Relaxed structures from a DFT study of Y on Li's site in LiNbO3 (R3c)

They can include metastable forms and reference structures, such as a clean host or a free molecule. Learned potentials proposed many of the starting structures, and made any amorphous part.

A periodic cell (Li15Nb16O48Y, charge +2), relaxed in r2SCAN:
80
Lattice="-5.1376 -8.8986 0 -10.2753 0 0 -5.1376 -2.9662 -9.2559" pbc="T T T"
Li -12.824 -7.373 -9.218
Li -7.749 -7.412 -9.218
Li -10.249 -3 -9.224
Nb -17.832 -10.346 -8.539
Nb -12.934 -10.271 -8.539
Nb -15.459 -6.07 -8.535
Nb -10.273 -5.929 -8.49
O -9.336 -10.625 -7.784
O -14.8 -4.398 -7.78
O -6.682 -2.779 -7.78
O -14.557 -10.539 -7.634
O -17.253 -8.813 -7.629
O -12.156 -8.817 -7.632
O -14.422 -7.343 -7.629
O -9.282 -7.308 -7.643
O -11.967 -6.11 -7.647
O -6.838 -6.119 -7.637
O -9.579 -4.384 -7.642
O -11.829 -2.856 -7.636
Li -10.244 -8.93 -6.989
Li -12.88 -4.455 -6.989
Li -7.692 -4.411 -6.99
Li -15.408 -8.901 -6.828
Nb -12.839 -7.406 -6.196
Nb -7.71 -7.413 -6.197
Nb -10.275 -2.967 -6.199
Nb -5.136 -2.964 -6.245
O -10.933 -10.301 -5.419
O -8.682 -8.807 -5.362
O -13.567 -5.874 -5.357
O -6.154 -4.314 -5.413
O -13.734 -3.172 -5.411
O -8.584 -3.112 -5.354
O -16.095 -10.335 -5.308
O -13.829 -8.772 -5.31
O -16.317 -7.587 -5.301
O -11.157 -7.569 -5.325
O -8.412 -5.868 -5.332
O -11.26 -4.352 -5.336
Li -12.808 -10.368 -4.653
Li -10.273 -5.93 -4.636
Li -5.162 -5.907 -4.646
Li -12.847 -1.512 -4.644
Nb -10.276 -8.866 -3.96
Nb -12.811 -4.459 -3.961
Nb -7.73 -4.464 -3.961
Nb -15.407 -8.895 -3.892
O -11.927 -9.11 -3.088
O -6.698 -5.77 -3.081
O -4.259 -4.613 -3.076
O -12.202 -2.912 -3.082
O -6.994 -2.9 -3.078
O -4.156 -1.385 -3.074
O -9.569 -7.362 -3.036
O -11.866 -5.825 -3.035
O -9.388 -4.606 -3.037
O -6.765 -9.08 -2.924
O -14.75 -7.403 -2.91
O -9.312 -1.321 -2.912
Li -12.828 -7.466 -2.302
Li -7.663 -7.385 -2.306
Li -5.135 -2.966 -2.339
Li -10.327 -2.946 -2.299
Nb -10.269 -5.929 -1.654
Nb -5.099 -5.769 -1.654
Nb -7.59 -1.596 -1.655
Nb -2.727 -1.524 -1.654
O -13.298 -8.829 -0.775
O -6.249 -7.107 -0.775
O -11.277 -1.859 -0.768
O -8.36 -8.866 -0.699
O -11.222 -7.287 -0.713
O -13.78 -6.123 -0.687
O -8.626 -6.07 -0.703
O -10.976 -4.431 -0.709
O -5.861 -4.326 -0.72
O -3.603 -2.909 -0.724
O -8.693 -2.799 -0.693
O -5.958 -1.665 -0.717
Y -15.407 -8.898 -0.307

A periodic cell (Li15Nb16O48Y, charge +1, atomic moments summing to 0.9 μB), relaxed in r2SCAN:
80
Lattice="-5.1376 -8.8986 0 -10.2753 0 0 -5.1376 -2.9662 -9.2559" pbc="T T T"
Li -12.83 -7.35 -9.24
Li -7.734 -7.417 -9.223
Li -10.257 -2.981 -9.232
Nb -17.817 -10.366 -8.564
Nb -15.43 -6.104 -8.597
Nb -12.934 -10.264 -8.54
Nb -10.273 -5.926 -8.489
O -9.352 -10.605 -7.766
O -6.7 -2.779 -7.776
O -14.83 -4.385 -7.739
O -14.558 -10.533 -7.631
O -17.27 -8.835 -7.591
O -12.151 -8.818 -7.63
O -14.409 -7.355 -7.629
O -9.289 -7.308 -7.645
O -11.964 -6.105 -7.642
O -6.829 -6.118 -7.631
O -9.569 -4.387 -7.635
O -11.822 -2.872 -7.631
Li -10.236 -8.941 -6.998
Li -12.897 -4.456 -7.011
Li -7.669 -4.416 -7.007
Li -15.414 -8.902 -6.838
Nb -5.107 -2.97 -6.27
Nb -12.854 -7.409 -6.197
Nb -7.671 -7.395 -6.244
Nb -10.274 -2.969 -6.197
O -10.947 -10.306 -5.416
O -13.57 -5.87 -5.355
O -6.149 -4.292 -5.384
O -13.719 -3.161 -5.401
O -8.583 -3.105 -5.354
O -16.094 -10.339 -5.303
O -13.826 -8.778 -5.304
O -8.682 -8.762 -5.317
O -16.297 -7.586 -5.302
O -11.169 -7.569 -5.326
O -8.426 -5.871 -5.331
O -11.254 -4.355 -5.327
Li -12.793 -10.377 -4.659
Li -10.271 -5.942 -4.651
Li -5.165 -5.888 -4.661
Li -12.849 -1.502 -4.657
Nb -10.259 -8.899 -4.009
Nb -12.809 -4.457 -3.955
Nb -7.721 -4.496 -4
Nb -15.412 -8.888 -3.888
O -11.94 -9.118 -3.077
O -6.69 -5.791 -3.084
O -4.259 -4.614 -3.071
O -12.196 -2.913 -3.075
O -4.163 -1.408 -3.077
O -9.604 -7.39 -3.003
O -11.877 -5.829 -3.039
O -9.397 -4.601 -3.036
O -7.028 -2.938 -3.025
O -6.779 -9.073 -2.933
O -14.736 -7.409 -2.903
O -9.327 -1.318 -2.906
Li -12.805 -7.474 -2.296
Li -7.668 -7.39 -2.319
Li -5.148 -2.98 -2.344
Li -10.318 -2.948 -2.302
Nb -10.232 -5.921 -1.708
Nb -7.563 -1.566 -1.697
Nb -2.735 -1.521 -1.653
Nb -5.102 -5.78 -1.65
O -13.309 -8.805 -0.751
O -6.241 -7.128 -0.772
O -11.296 -1.843 -0.77
O -8.378 -8.863 -0.7
O -11.235 -7.238 -0.677
O -13.79 -6.108 -0.676
O -8.609 -6.066 -0.707
O -10.989 -4.431 -0.706
O -5.86 -4.333 -0.715
O -3.602 -2.909 -0.72
O -8.717 -2.749 -0.665
O -5.956 -1.663 -0.708
Y -15.395 -8.913 -0.276

A periodic cell (Li37Nb38O114Y, charge +2), relaxed in r2SCAN:
190
Lattice="7.7065 10.3818 4.6279 12.8441 -1.4831 -4.6279 -5.1376 11.8649 -4.6279" pbc="T T T"
O 8.31 8.951 -7.798
O 6.163 10.574 -7.796
O 8.642 11.623 -7.798
Li 5.141 8.932 -6.978
Li 10.242 8.885 -6.977
Li 7.732 13.327 -6.978
Nb 7.705 10.381 -6.261
Nb 10.295 5.939 -6.222
Nb 2.565 10.359 -6.222
Nb 10.257 14.845 -6.221
O 12.144 3.101 -5.371
O 6.805 5.763 -5.362
O 4.442 7.462 -5.351
O 9.577 7.488 -5.387
O 6.703 9.025 -5.418
O 11.866 9.015 -5.351
O -0.818 10.18 -5.372
O 4.265 10.208 -5.388
O 9.382 10.191 -5.419
O 7.033 11.929 -5.418
O 12.156 11.91 -5.36
O 9.275 13.449 -5.387
O 4.156 13.472 -5.361
O 6.81 14.668 -5.352
O 11.792 17.864 -5.37
O 9.283 4.585 -5.346
O 11.96 5.786 -5.344
O 1.599 8.996 -5.344
O 1.897 11.914 -5.346
O 11.938 14.646 -5.347
O 9.559 16.364 -5.343
Li 10.269 3.016 -4.628
Li 2.567 7.401 -4.608
Li 7.696 7.431 -4.626
Li 12.856 7.422 -4.607
Li 0.044 11.845 -4.628
Li 10.265 11.849 -4.626
Li 5.154 11.865 -4.626
Li 7.693 16.323 -4.607
Li 12.803 16.284 -4.628
Nb 10.175 0.112 -3.938
Nb 7.721 4.466 -3.921
Nb 12.845 4.461 -3.903
Nb 0.008 8.89 -3.904
Nb 5.133 8.907 -3.928
Nb 10.267 8.891 -3.927
Nb 2.574 13.324 -3.921
Nb 7.714 13.345 -3.927
Nb -2.424 13.378 -3.937
Nb 12.819 13.352 -3.921
Nb 15.363 17.654 -3.938
Nb 10.262 17.792 -3.903
O 5.817 1.548 -3.051
O 13.84 3.08 -3.055
O 6.02 4.285 -3.052
O 3.251 5.982 -3.054
O 6.14 7.552 -3.061
O -1.686 8.721 -3.055
O 8.59 8.73 -3.054
O 13.742 8.725 -3.053
O 5.831 10.441 -3.054
O 10.938 10.441 -3.061
O 8.693 11.975 -3.055
O 13.828 11.971 -3.053
O 6.037 13.153 -3.061
O 16.299 13.164 -3.051
O 3.267 14.889 -3.053
O 0.999 16.434 -3.051
O 6.122 16.439 -3.054
O 10.961 19.346 -3.055
O 8.563 -0.146 -3.03
O 10.961 1.582 -3.044
O 3.543 3.074 -3.034
O 8.693 3.1 -3.043
O 11.169 4.292 -3.033
O 8.392 6.001 -3.042
O 13.533 6.007 -3.047
O 1.002 7.522 -3.048
O 11.263 7.541 -3.049
O 3.466 8.722 -3.049
O 0.698 10.427 -3.034
O 16.115 10.431 -3.034
O -1.544 11.962 -3.043
O 3.568 11.976 -3.042
O 0.905 13.168 -3.043
O 11.154 13.168 -3.042
O -1.843 14.903 -3.03
O 8.386 14.883 -3.049
O 13.518 14.877 -3.043
O 11.248 16.427 -3.033
O 16.395 16.39 -3.03
O 3.457 17.641 -3.034
O 8.58 17.618 -3.047
O 13.699 17.601 -3.043
Li 7.686 1.503 -2.281
Li 15.36 5.901 -2.316
Li -0.002 5.993 -2.316
Li 5.14 5.963 -2.313
Li 10.276 5.952 -2.314
Li 2.583 10.371 -2.313
Li 7.705 10.381 -2.316
Li 12.814 10.37 -2.312
Li 0.025 14.837 -2.281
Li 5.161 14.812 -2.313
Li 10.257 14.823 -2.313
Li 15.404 14.804 -2.281
Li 7.758 19.251 -2.316
Nb 0.039 3.124 -1.68
Nb 17.824 7.37 -1.679
Nb 5.254 20.649 -1.68
Nb 5.176 3.005 -1.633
Nb 10.283 2.968 -1.6
Nb 2.566 7.416 -1.601
Nb 7.702 7.424 -1.602
Nb 12.843 7.412 -1.601
Nb -0.004 11.855 -1.6
Nb 5.147 11.862 -1.602
Nb 10.268 11.856 -1.602
Nb 15.358 11.878 -1.634
Nb 2.583 16.258 -1.634
Nb 7.708 16.315 -1.601
Nb 12.837 16.319 -1.6
O 2.092 0.06 -0.787
O 19.451 10.682 -0.788
O 1.574 20.402 -0.788
O 4.19 1.627 -0.715
O 1.631 2.767 -0.713
O 6.828 2.791 -0.743
O 4.441 4.509 -0.737
O 9.572 4.528 -0.729
O 1.572 6.053 -0.731
O 6.711 6.057 -0.739
O 11.844 6.056 -0.739
O 4.248 7.225 -0.749
O 14.521 7.235 -0.732
O 9.377 7.262 -0.724
O 17.339 8.928 -0.711
O 1.891 8.961 -0.739
O 7.011 8.96 -0.71
O 12.169 8.965 -0.747
O 4.168 10.495 -0.723
O 9.284 10.49 -0.71
O 14.424 10.491 -0.736
O 1.702 11.692 -0.73
O 6.823 11.695 -0.712
O 11.948 11.683 -0.739
O 17.046 11.716 -0.715
O 4.458 13.405 -0.738
O 9.572 13.389 -0.723
O 14.719 13.417 -0.742
O 1.57 14.937 -0.742
O 11.842 14.925 -0.729
O 6.701 14.955 -0.748
O 4.252 16.145 -0.738
O 9.383 16.129 -0.74
O 1.881 17.803 -0.715
O 7.024 17.858 -0.731
O 4.149 19.45 -0.711
Li 2.554 4.473 0.018
Li 7.685 4.451 -0.003
Li 5.127 8.865 -0.041
Li 10.309 8.908 -0.042
Li 15.398 8.876 0.018
Li 12.851 13.329 -0.002
Li 2.579 13.363 -0.002
Li 7.68 13.374 -0.043
Li 5.164 17.796 0.018
Nb 5.121 5.914 0.698
Nb 10.243 5.886 0.679
Nb 2.543 10.43 0.679
Nb 7.704 10.381 0.704
Nb 12.865 10.377 0.698
Nb 10.328 14.827 0.679
Nb 5.127 14.852 0.698
O 5.788 7.478 1.543
O 11.178 10.174 1.545
O 6.149 13.494 1.543
O 3.448 5.747 1.587
O 10.984 7.467 1.557
O 3.542 8.999 1.557
O 13.848 9.014 1.587
O 8.589 14.68 1.557
O 5.819 16.386 1.586
O 8.668 9.06 1.686
O 6.079 10.21 1.687
O 8.369 11.877 1.685
Li 7.648 7.412 2.302
Li 10.305 11.816 2.302
Li 5.162 11.916 2.301
Y 7.703 10.381 4.322

A periodic cell (Li37Nb38O114Y, charge +1, atomic moments summing to 0.9 μB), relaxed in r2SCAN:
190
Lattice="7.7065 10.3818 4.6279 12.8441 -1.4831 -4.6279 -5.1376 11.8649 -4.6279" pbc="T T T"
O 6.146 10.577 -7.774
O 8.641 11.649 -7.77
O 8.282 8.974 -7.732
Li 5.159 8.916 -6.986
Li 10.233 8.884 -6.985
Li 7.729 13.321 -6.975
Nb 10.298 5.934 -6.222
Nb 2.568 10.354 -6.226
Nb 7.721 10.36 -6.242
Nb 10.266 14.837 -6.225
O 12.146 3.093 -5.374
O 6.826 5.757 -5.359
O 9.585 7.482 -5.38
O 6.706 9.027 -5.377
O 11.867 9.01 -5.351
O -0.808 10.186 -5.362
O 4.26 10.21 -5.378
O 9.395 10.199 -5.39
O 1.891 11.907 -5.355
O 7.027 11.928 -5.41
O 12.153 11.906 -5.367
O 4.154 13.455 -5.364
O 9.284 13.45 -5.382
O 11.79 17.863 -5.376
O 9.295 4.573 -5.342
O 11.969 5.778 -5.348
O 4.439 7.474 -5.335
O 1.6 8.992 -5.348
O 6.807 14.662 -5.35
O 11.942 14.653 -5.345
O 9.563 16.362 -5.349
Li 10.275 3.003 -4.624
Li 2.57 7.402 -4.609
Li 7.705 7.425 -4.624
Li 12.856 7.418 -4.61
Li 0.046 11.849 -4.619
Li 5.158 11.859 -4.63
Li 10.277 11.857 -4.621
Li 7.698 16.31 -4.613
Li 12.814 16.298 -4.605
Nb 15.412 17.627 -3.975
Nb 10.179 0.102 -3.939
Nb 7.727 4.464 -3.922
Nb 12.846 4.459 -3.909
Nb 0.013 8.888 -3.904
Nb 5.129 8.899 -3.923
Nb 10.278 8.886 -3.924
Nb 2.578 13.317 -3.929
Nb 7.712 13.336 -3.936
Nb -2.438 13.375 -3.937
Nb 12.847 13.354 -3.932
Nb 10.262 17.784 -3.907
O 5.825 1.552 -3.054
O 13.838 3.083 -3.052
O 6.03 4.289 -3.057
O 3.255 5.989 -3.05
O 6.141 7.546 -3.052
O 8.599 8.723 -3.052
O 13.741 8.724 -3.052
O 10.953 10.431 -3.056
O 8.699 11.97 -3.059
O 13.837 11.961 -3.056
O 6.037 13.15 -3.058
O 0.902 13.157 -3.05
O 11.167 13.156 -3.055
O 16.302 13.164 -3.054
O 3.274 14.863 -3.052
O 8.394 14.869 -3.051
O 0.994 16.421 -3.062
O 6.136 16.413 -3.064
O 10.961 19.34 -3.057
O 8.561 -0.153 -3.04
O 10.961 1.572 -3.048
O 3.558 3.079 -3.043
O 8.697 3.087 -3.049
O 11.171 4.284 -3.031
O 8.402 5.997 -3.041
O 13.529 6.001 -3.043
O 1.009 7.521 -3.049
O 11.268 7.532 -3.047
O -1.676 8.72 -3.048
O 3.462 8.725 -3.04
O 0.702 10.425 -3.032
O 5.828 10.438 -3.05
O 16.119 10.429 -3.041
O -1.553 11.966 -3.037
O 3.569 11.967 -3.045
O -1.842 14.917 -3.035
O 13.526 14.866 -3.03
O 11.246 16.425 -3.035
O 16.429 16.37 -3.027
O 3.45 17.614 -3.033
O 8.579 17.613 -3.05
O 13.703 17.596 -3.027
Li 7.692 1.496 -2.285
Li 10.279 5.941 -2.307
Li 15.364 5.899 -2.312
Li 0.011 5.98 -2.318
Li 5.144 5.955 -2.315
Li 2.582 10.372 -2.31
Li 7.708 10.379 -2.318
Li 12.827 10.372 -2.314
Li 0.025 14.829 -2.287
Li 5.16 14.809 -2.316
Li 10.277 14.817 -2.317
Li 15.414 14.807 -2.281
Li 7.748 19.246 -2.308
Nb 0.049 3.121 -1.689
Nb 17.829 7.364 -1.685
Nb 2.587 16.268 -1.651
Nb 5.279 20.687 -1.693
Nb 5.18 2.999 -1.636
Nb 10.28 2.96 -1.606
Nb 2.57 7.418 -1.601
Nb 7.708 7.418 -1.603
Nb 12.849 7.411 -1.604
Nb -0.005 11.856 -1.604
Nb 5.145 11.861 -1.61
Nb 10.277 11.863 -1.614
Nb 15.369 11.879 -1.64
Nb 7.709 16.308 -1.611
Nb 12.872 16.362 -1.626
O 2.081 0.112 -0.772
O 19.469 10.663 -0.786
O 6.705 14.948 -0.751
O 1.56 20.398 -0.787
O 4.206 1.636 -0.705
O 1.641 2.79 -0.716
O 6.836 2.789 -0.745
O 4.449 4.518 -0.749
O 9.557 4.501 -0.731
O 1.577 6.052 -0.732
O 6.718 6.052 -0.743
O 11.845 6.056 -0.731
O 4.251 7.231 -0.749
O 9.384 7.248 -0.721
O 14.523 7.236 -0.735
O 17.334 8.926 -0.72
O 1.885 8.961 -0.74
O 7.02 8.959 -0.722
O 12.165 8.958 -0.74
O 4.164 10.493 -0.725
O 9.286 10.496 -0.723
O 14.429 10.487 -0.743
O 1.699 11.69 -0.729
O 6.823 11.693 -0.723
O 11.958 11.684 -0.745
O 17.053 11.713 -0.725
O 4.457 13.402 -0.743
O 9.582 13.39 -0.732
O 14.726 13.413 -0.743
O 1.559 14.922 -0.745
O 11.844 14.946 -0.736
O 4.257 16.142 -0.74
O 9.383 16.131 -0.744
O 1.864 17.778 -0.702
O 7.03 17.849 -0.728
O 4.122 19.512 -0.667
Li 7.69 4.444 0.005
Li 2.567 4.468 0.018
Li 5.136 8.874 -0.032
Li 10.301 8.901 -0.036
Li 15.408 8.876 0.015
Li 12.851 13.347 -0.012
Li 2.579 13.362 -0.008
Li 7.694 13.371 -0.036
Li 5.161 17.812 0.003
Nb 5.123 5.911 0.694
Nb 10.256 5.871 0.669
Nb 2.546 10.424 0.675
Nb 7.711 10.385 0.694
Nb 12.874 10.38 0.684
Nb 10.353 14.837 0.657
Nb 5.135 14.854 0.69
O 5.797 7.473 1.538
O 3.536 8.992 1.55
O 11.18 10.181 1.546
O 6.147 13.492 1.541
O 8.604 14.673 1.549
O 3.452 5.755 1.583
O 10.946 7.415 1.626
O 13.84 9.011 1.583
O 5.836 16.375 1.588
O 8.677 9.068 1.675
O 6.074 10.203 1.661
O 8.374 11.89 1.659
Li 7.67 7.412 2.302
Li 10.307 11.83 2.304
Li 5.173 11.907 2.299
Y 7.717 10.353 4.376

A periodic cell (Li15Nb16O48Y, charge +2), relaxed in HSE06:
80
Lattice="-5.1376 -8.8986 0 -10.2753 0 0 -5.1376 -2.9662 -9.2559" pbc="T T T"
Li -10.254 -2.999 -9.25
Li -12.821 -7.375 -9.244
Li -7.747 -7.408 -9.246
Nb -17.846 -10.349 -8.537
Nb -12.926 -10.281 -8.536
Nb -15.453 -6.055 -8.534
Nb -10.273 -5.929 -8.487
O -9.309 -10.66 -7.788
O -14.842 -4.404 -7.784
O -6.665 -2.739 -7.783
O -14.506 -10.574 -7.631
O -17.308 -8.843 -7.626
O -12.214 -8.839 -7.628
O -14.42 -7.281 -7.627
O -9.272 -7.254 -7.637
O -6.791 -6.161 -7.633
O -11.923 -6.146 -7.641
O -9.63 -4.404 -7.635
O -11.818 -2.796 -7.632
Li -10.248 -8.929 -7.012
Li -12.876 -4.452 -7.013
Li -7.69 -4.416 -7.014
Li -15.407 -8.9 -6.859
Nb -12.843 -7.408 -6.191
Nb -7.708 -7.413 -6.191
Nb -10.275 -2.964 -6.193
Nb -5.136 -2.964 -6.244
O -10.881 -10.324 -5.411
O -8.694 -8.749 -5.351
O -6.163 -4.258 -5.406
O -13.78 -3.205 -5.402
O -16.046 -10.351 -5.303
O -13.841 -8.721 -5.304
O -16.357 -7.621 -5.294
O -11.202 -7.608 -5.314
O -13.51 -5.894 -5.347
O -8.357 -5.887 -5.322
O -11.272 -4.294 -5.325
O -8.629 -3.151 -5.342
Li -12.803 -10.369 -4.681
Li -10.273 -5.929 -4.661
Li -5.162 -5.9 -4.674
Li -12.851 -1.514 -4.672
Nb -15.409 -8.894 -3.881
Nb -10.272 -8.867 -3.948
Nb -12.815 -4.46 -3.949
Nb -7.729 -4.46 -3.949
O -11.883 -9.144 -3.08
O -6.691 -5.718 -3.074
O -4.221 -4.658 -3.057
O -12.25 -2.933 -3.075
O -7.051 -2.913 -3.058
O -4.136 -1.33 -3.055
O -9.626 -7.381 -3.023
O -11.854 -5.766 -3.024
O -9.343 -4.649 -3.026
O -6.727 -9.112 -2.923
O -14.796 -7.422 -2.911
O -9.303 -1.272 -2.912
Li -5.134 -2.966 -2.366
Li -12.83 -7.467 -2.329
Li -7.66 -7.388 -2.332
Li -10.323 -2.943 -2.327
Nb -10.271 -5.928 -1.639
Nb -5.103 -5.783 -1.647
Nb -7.598 -1.585 -1.65
Nb -2.713 -1.52 -1.647
O -13.297 -8.843 -0.771
O -6.24 -7.1 -0.77
O -11.289 -1.851 -0.762
O -8.314 -8.892 -0.7
O -11.248 -7.232 -0.706
O -13.827 -6.151 -0.688
O -8.663 -6.117 -0.695
O -10.916 -4.436 -0.705
O -5.804 -4.353 -0.715
O -3.61 -2.847 -0.718
O -8.694 -2.746 -0.696
O -6.01 -1.7 -0.709
Y -15.408 -8.896 -0.314

A periodic cell (Li15Nb16O48Y, charge +1, net moment 1 μB), relaxed in HSE06:
80
Lattice="-5.1376 -8.8986 0 -10.2753 0 0 -5.1376 -2.9662 -9.2559" pbc="T T T"
Li -7.734 -7.409 -9.237
Nb -17.809 -10.363 -8.564
Nb -15.456 -6.092 -8.591
Nb -12.931 -10.265 -8.543
Nb -10.273 -5.924 -8.496
O -9.312 -10.647 -7.775
O -6.693 -2.732 -7.773
O -14.87 -4.398 -7.741
O -14.508 -10.57 -7.632
O -17.326 -8.853 -7.598
O -12.204 -8.832 -7.632
O -14.399 -7.278 -7.635
O -9.281 -7.253 -7.645
O -6.804 -6.16 -7.617
O -11.921 -6.139 -7.644
O -9.623 -4.404 -7.638
O -11.81 -2.82 -7.624
Li -10.232 -8.943 -7.013
Li -12.901 -4.454 -7.027
Li -7.671 -4.408 -7.029
Li -15.41 -8.891 -6.872
Nb -5.115 -2.978 -6.268
Nb -12.846 -7.407 -6.2
Nb -7.685 -7.394 -6.233
Nb -10.28 -2.968 -6.2
O -10.89 -10.336 -5.417
O -6.156 -4.251 -5.391
O -13.765 -3.201 -5.391
O -16.046 -10.354 -5.312
O -13.841 -8.721 -5.32
O -8.708 -8.718 -5.332
O -16.348 -7.625 -5.306
O -11.208 -7.606 -5.32
O -13.506 -5.89 -5.346
O -8.369 -5.89 -5.32
O -11.264 -4.299 -5.32
O -8.629 -3.151 -5.35
Li -17.989 -10.395 -4.682
Li -12.81 -10.37 -4.666
Li -10.268 -5.939 -4.664
Li -5.157 -5.913 -4.662
Nb -10.26 -8.885 -3.985
Nb -12.812 -4.453 -3.951
Nb -7.722 -4.483 -3.989
Nb -15.411 -8.887 -3.893
O -11.89 -9.149 -3.08
O -6.686 -5.726 -3.073
O -4.218 -4.654 -3.059
O -12.237 -2.935 -3.071
O -4.131 -1.352 -3.067
O -9.644 -7.42 -3.008
O -11.853 -5.767 -3.035
O -9.345 -4.649 -3.035
O -7.075 -2.921 -3.026
O -6.738 -9.109 -2.948
O -14.788 -7.406 -2.944
O -9.299 -1.272 -2.945
Li -5.144 -2.971 -2.372
Li -12.809 -7.473 -2.304
Li -7.659 -7.386 -2.329
Li -10.313 -2.943 -2.316
Nb -10.233 -5.91 -1.704
Nb -7.583 -1.573 -1.676
Nb -2.72 -1.515 -1.65
Nb -5.104 -5.787 -1.645
O -13.304 -8.833 -0.773
O -6.234 -7.112 -0.776
O -11.302 -1.843 -0.77
O -8.327 -8.887 -0.709
O -11.288 -7.201 -0.666
O -13.836 -6.142 -0.688
O -8.647 -6.124 -0.702
O -10.92 -4.422 -0.668
O -5.808 -4.353 -0.716
O -3.608 -2.847 -0.719
O -8.714 -2.711 -0.683
O -6.006 -1.696 -0.708
Y -15.393 -8.911 -0.249
Li -7.69 -4.399 -0.001
Li -5.132 -0.009 -0.009

A periodic cell (Li15Nb16O48Y, charge +2), relaxed in DD-RSH-CAM:
80
Lattice="-5.1376 -8.8986 0 -10.2753 0 0 -5.1376 -2.9662 -9.2559" pbc="T T T"
Li -7.751 -7.404 -9.252
Li -12.815 -7.374 -9.25
Nb -17.848 -10.353 -8.541
Nb -12.923 -10.279 -8.54
Nb -15.456 -6.053 -8.539
Nb -10.273 -5.929 -8.488
O -9.294 -10.677 -7.783
O -14.865 -4.409 -7.779
O -6.659 -2.716 -7.779
O -14.487 -10.592 -7.63
O -17.333 -8.852 -7.624
O -12.239 -8.839 -7.629
O -14.414 -7.255 -7.625
O -9.264 -7.232 -7.634
O -11.908 -6.163 -7.638
O -6.778 -6.182 -7.634
O -9.653 -4.408 -7.633
O -11.806 -2.775 -7.632
Li -10.251 -8.923 -7.015
Li -12.871 -4.452 -7.016
Li -7.693 -4.42 -7.016
Li -15.406 -8.899 -6.868
Nb -12.843 -7.408 -6.192
Nb -7.708 -7.412 -6.192
Nb -10.274 -2.964 -6.194
Nb -5.136 -2.963 -6.244
O -10.861 -10.33 -5.407
O -6.169 -4.239 -5.403
O -13.794 -3.221 -5.398
O -16.025 -10.355 -5.306
O -13.848 -8.701 -5.308
O -8.705 -8.725 -5.344
O -16.371 -7.638 -5.298
O -11.215 -7.627 -5.312
O -13.484 -5.897 -5.34
O -8.335 -5.89 -5.32
O -11.281 -4.273 -5.322
O -8.644 -3.172 -5.336
Li -12.801 -10.369 -4.69
Li -10.273 -5.929 -4.673
Li -5.162 -5.898 -4.683
Li -12.851 -1.515 -4.681
Nb -15.409 -8.895 -3.885
Nb -10.274 -8.867 -3.946
Nb -12.814 -4.459 -3.946
Nb -7.728 -4.462 -3.947
O -11.871 -9.162 -3.077
O -6.682 -5.699 -3.072
O -4.208 -4.677 -3.051
O -12.271 -2.935 -3.073
O -7.074 -2.916 -3.051
O -9.652 -7.383 -3.021
O -11.842 -5.744 -3.021
O -9.328 -4.671 -3.024
O -4.126 -1.309 -3.048
O -6.716 -9.123 -2.93
O -14.813 -7.425 -2.919
O -9.297 -1.257 -2.92
Li -5.134 -2.965 -2.371
Li -12.835 -7.471 -2.332
Li -7.655 -7.389 -2.335
Li -10.324 -2.937 -2.33
Nb -10.272 -5.927 -1.638
Nb -5.103 -5.79 -1.644
Nb -7.604 -1.581 -1.647
Nb -2.706 -1.518 -1.644
O -13.294 -8.848 -0.769
O -6.238 -7.095 -0.768
O -11.294 -1.851 -0.759
O -8.295 -8.895 -0.7
O -11.265 -7.209 -0.707
O -13.839 -6.167 -0.688
O -8.675 -6.143 -0.697
O -10.888 -4.433 -0.706
O -5.778 -4.361 -0.71
O -3.614 -2.821 -0.713
O -8.701 -2.728 -0.696
O -6.03 -1.718 -0.705
Y -15.407 -8.896 -0.298
Li -5.119 -0.038 0.001

A periodic cell (Li15Nb16O48Y, charge +1, net moment 1 μB), relaxed in DD-RSH-CAM:
80
Lattice="-5.1376 -8.8986 0 -10.2753 0 0 -5.1376 -2.9662 -9.2559" pbc="T T T"
Li -12.822 -7.368 -9.253
Li -7.74 -7.405 -9.241
Nb -17.795 -10.35 -8.562
Nb -15.477 -6.107 -8.583
Nb -12.938 -10.271 -8.544
Nb -10.273 -5.926 -8.495
O -9.305 -10.68 -7.782
O -14.884 -4.397 -7.769
O -6.682 -2.716 -7.785
O -14.497 -10.584 -7.63
O -17.342 -8.849 -7.592
O -12.232 -8.838 -7.633
O -14.398 -7.254 -7.622
O -9.276 -7.235 -7.642
O -11.909 -6.154 -7.641
O -6.798 -6.172 -7.611
O -9.645 -4.41 -7.637
O -11.805 -2.797 -7.615
Li -10.233 -8.953 -7.025
Li -12.9 -4.454 -7.032
Li -7.675 -4.408 -7.035
Li -15.409 -8.892 -6.866
Nb -5.11 -2.976 -6.276
Nb -12.847 -7.406 -6.198
Nb -7.697 -7.404 -6.209
Nb -10.278 -2.966 -6.198
O -10.862 -10.342 -5.423
O -6.16 -4.24 -5.407
O -13.78 -3.222 -5.388
O -8.633 -3.16 -5.359
O -16.026 -10.356 -5.308
O -13.853 -8.701 -5.316
O -8.713 -8.717 -5.348
O -16.367 -7.638 -5.298
O -11.219 -7.627 -5.319
O -13.481 -5.894 -5.342
O -8.34 -5.891 -5.322
O -11.271 -4.277 -5.316
Li -12.8 -10.363 -4.683
Li -10.263 -5.936 -4.685
Li -5.157 -5.906 -4.666
Li -12.851 -1.506 -4.684
Nb -10.264 -8.885 -3.972
Nb -7.718 -4.455 -3.976
Nb -15.41 -8.892 -3.884
Nb -12.811 -4.455 -3.944
O -11.879 -9.167 -3.086
O -6.683 -5.698 -3.074
O -9.319 -4.637 -3.07
O -12.258 -2.939 -3.066
O -4.124 -1.334 -3.064
O -9.647 -7.435 -3.026
O -11.837 -5.748 -3.033
O -4.202 -4.675 -3.048
O -7.065 -2.912 -3.046
O -6.727 -9.121 -2.948
O -14.81 -7.415 -2.936
O -9.296 -1.261 -2.941
Li -5.135 -2.971 -2.377
Li -12.806 -7.479 -2.296
Li -7.65 -7.385 -2.326
Li -10.32 -2.935 -2.308
Nb -10.226 -5.91 -1.715
Nb -7.597 -1.575 -1.667
Nb -5.108 -5.797 -1.644
Nb -2.712 -1.509 -1.648
O -13.305 -8.852 -0.777
O -6.233 -7.11 -0.774
O -11.31 -1.818 -0.765
O -8.317 -8.892 -0.711
O -11.323 -7.206 -0.651
O -13.859 -6.159 -0.679
O -8.654 -6.143 -0.695
O -5.785 -4.361 -0.715
O -3.616 -2.819 -0.716
O -8.71 -2.707 -0.702
O -6.031 -1.714 -0.707
O -10.914 -4.388 -0.642
Y -15.391 -8.901 -0.247
Li -5.141 -0.014 -0.012
